Relaxed structures: Ti6BSnSi

In Ti6BSnSi, every Ti atom was replaced by Sc, Cr, Zr or Hf. Each began in the structure of Ti6BSnSi, and the atoms and the lattice relaxed within its symmetry.

Hf6BSnSi (P-6), held on the lattice of Ti6BSnSi, relaxed in PBEsol (VASP):
{"group": "P-6", "cell": {"a": 6.903, "c": 3.338}, "sites": [["B", "1a", 0, 0, 0], ["Hf", "3j", 0.0173, 0.609, 0], ["Hf", "3k", 0.0049, 0.2415, 0.5], ["Si", "1d", "1/3", "2/3", 0.5], ["Sn", "1f", "2/3", "1/3", 0.5]]}
